Relaxed structures: Hf3Zr3S2Se10

In Hf3Zr3S2Se10, every Zr atom was replaced by Ti, Ge or Sn. Each began in the structure of Hf3Zr3S2Se10, and the atoms and the lattice relaxed within its symmetry.

Hf3Zr3S2Se10 (Cm), relaxed in r2SCAN+D3(BJ) (VASP):
{"group": "Cm", "cell": {"a": 13.909, "b": 11.23, "c": 6.486, "beta": 117.79}, "sites": [["Hf", "2a", 0.4981, 0.5, 0.6688], ["Hf", "4b", 0.4981, 0.1647, 0.6629], ["S", "2a", 0.385, 0.5, 0.881], ["S", "2a", 0.3858, 0, 0.3898], ["Se", "2a", 0.1261, 0.5, 0.9589], ["Se", "2a", 0.1263, 0, 0.4644], ["Se", "4b", 0.1259, 0.1678, 0.9555], ["Se", "4b", 0.1265, 0.3324, 0.4614], ["Se", "4b", 0.3707, 0.1666, 0.8674], ["Se", "4b", 0.3716, 0.3332, 0.3748], ["Zr", "2a", 0.4977, 0, 0.1674], ["Zr", "4b", 0.4977, 0.335, 0.1628]]}

Hf3Zr3S2Se10 (Cm), relaxed in rev-vdW-DF2 (VASP):
{"group": "Cm", "cell": {"a": 13.846, "b": 11.188, "c": 6.461, "beta": 117.81}, "sites": [["Hf", "2a", 0.498, 0.5, 0.6688], ["Hf", "4b", 0.4979, 0.1648, 0.6627], ["S", "2a", 0.3827, 0.5, 0.8792], ["S", "2a", 0.3833, 0, 0.3867], ["Se", "2a", 0.1289, 0.5, 0.962], ["Se", "2a", 0.1291, 0, 0.4667], ["Se", "4b", 0.1288, 0.1678, 0.9589], ["Se", "4b", 0.1292, 0.3324, 0.4638], ["Se", "4b", 0.3679, 0.1666, 0.8651], ["Se", "4b", 0.3687, 0.3333, 0.3714], ["Zr", "2a", 0.4976, 0, 0.1672], ["Zr", "4b", 0.4977, 0.335, 0.1628]]}

Hf3Ti3S2Se10 (Cm), relaxed in rev-vdW-DF2 (VASP):
{"group": "Cm", "cell": {"a": 13.623, "b": 10.84, "c": 6.257, "beta": 117.22}, "sites": [["Hf", "2a", 0.4971, 0.5, 0.6694], ["Hf", "4b", 0.497, 0.1649, 0.6606], ["S", "2a", 0.3817, 0, 0.3719], ["S", "2a", 0.3851, 0.5, 0.8963], ["Se", "2a", 0.1276, 0, 0.4551], ["Se", "2a", 0.1295, 0.5, 0.9725], ["Se", "4b", 0.1273, 0.3323, 0.4502], ["Se", "4b", 0.1299, 0.1677, 0.9709], ["Se", "4b", 0.3673, 0.3337, 0.3579], ["Se", "4b", 0.3708, 0.1669, 0.8811], ["Ti", "2a", 0.498, 0, 0.1667], ["Ti", "4b", 0.4983, 0.3358, 0.1633]]}

Hf3Ge3S2Se10 (Cm), relaxed in rev-vdW-DF2 (VASP):
{"group": "Cm", "cell": {"a": 13.923, "b": 10.747, "c": 6.605, "beta": 116.77}, "sites": [["Ge", "2a", 0.4735, 0, 0.108], ["Ge", "4b", 0.4761, 0.3354, 0.1051], ["Hf", "2a", 0.0231, 0, 0.6913], ["Hf", "4b", 0.021, 0.3355, 0.6782], ["S", "2a", 0.1022, 0, 0.12], ["S", "2a", 0.1345, 0.5, 0.6555], ["Se", "2a", 0.3726, 0, 0.6919], ["Se", "2a", 0.3815, 0.5, 0.2328], ["Se", "4b", 0.1129, 0.3328, 0.1379], ["Se", "4b", 0.1458, 0.1672, 0.6585], ["Se", "4b", 0.3728, 0.3334, 0.6901], ["Se", "4b", 0.3776, 0.1674, 0.2305]]}

Hf3Sn3S2Se10 (Cm), relaxed in rev-vdW-DF2 (VASP):
{"group": "Cm", "cell": {"a": 13.725, "b": 11.282, "c": 6.667, "beta": 117.81}, "sites": [["Hf", "2a", 0.0105, 0, 0.6905], ["Hf", "4b", 0.0076, 0.3371, 0.6691], ["S", "2a", 0.1202, 0.5, 0.6259], ["S", "2a", 0.1206, 0, 0.1146], ["Se", "2a", 0.3705, 0, 0.6934], ["Se", "2a", 0.371, 0.5, 0.2222], ["Se", "4b", 0.1308, 0.3332, 0.1273], ["Se", "4b", 0.1326, 0.1669, 0.6315], ["Se", "4b", 0.3679, 0.1666, 0.2178], ["Se", "4b", 0.3724, 0.3323, 0.6953], ["Sn", "2a", 0.4935, 0, 0.1556], ["Sn", "4b", 0.4955, 0.3347, 0.1579]]}

Hf3Ti3S2Se10 (Cm), held on the lattice of Hf3Zr3S2Se10, relaxed in r2SCAN+D3(BJ) (VASP):
{"group": "Cm", "cell": {"a": 13.911, "b": 11.231, "c": 6.485, "beta": 117.79}, "sites": [["Hf", "2a", 0.0031, 0, 0.6759], ["Hf", "4b", 0.0029, 0.3355, 0.6664], ["S", "2a", 0.1076, 0, 0.1172], ["S", "2a", 0.1101, 0.5, 0.601], ["Se", "2a", 0.3784, 0, 0.7224], ["Se", "2a", 0.3804, 0.5, 0.2094], ["Se", "4b", 0.1215, 0.3333, 0.1308], ["Se", "4b", 0.1246, 0.1665, 0.6153], ["Se", "4b", 0.3783, 0.332, 0.719], ["Se", "4b", 0.3804, 0.1683, 0.2039], ["Ti", "2a", 0.0016, 0.5, 0.1713], ["Ti", "4b", 0.0017, 0.1639, 0.1659]]}

Hf3Ti3S2Se10 (Cm), held on the lattice of Hf3Zr3S2Se10, relaxed in rev-vdW-DF2 (VASP):
{"group": "Cm", "cell": {"a": 13.845, "b": 11.19, "c": 6.46, "beta": 117.81}, "sites": [["Hf", "2a", 0.003, 0, 0.6763], ["Hf", "4b", 0.0029, 0.3355, 0.6658], ["S", "2a", 0.1096, 0, 0.12], ["S", "2a", 0.1128, 0.5, 0.6031], ["Se", "2a", 0.3757, 0, 0.72], ["Se", "2a", 0.3775, 0.5, 0.2066], ["Se", "4b", 0.1242, 0.3331, 0.1337], ["Se", "4b", 0.1275, 0.1663, 0.6179], ["Se", "4b", 0.3753, 0.3319, 0.7165], ["Se", "4b", 0.3777, 0.1681, 0.2008], ["Ti", "2a", 0.0027, 0.5, 0.1717], ["Ti", "4b", 0.0018, 0.1637, 0.1665]]}
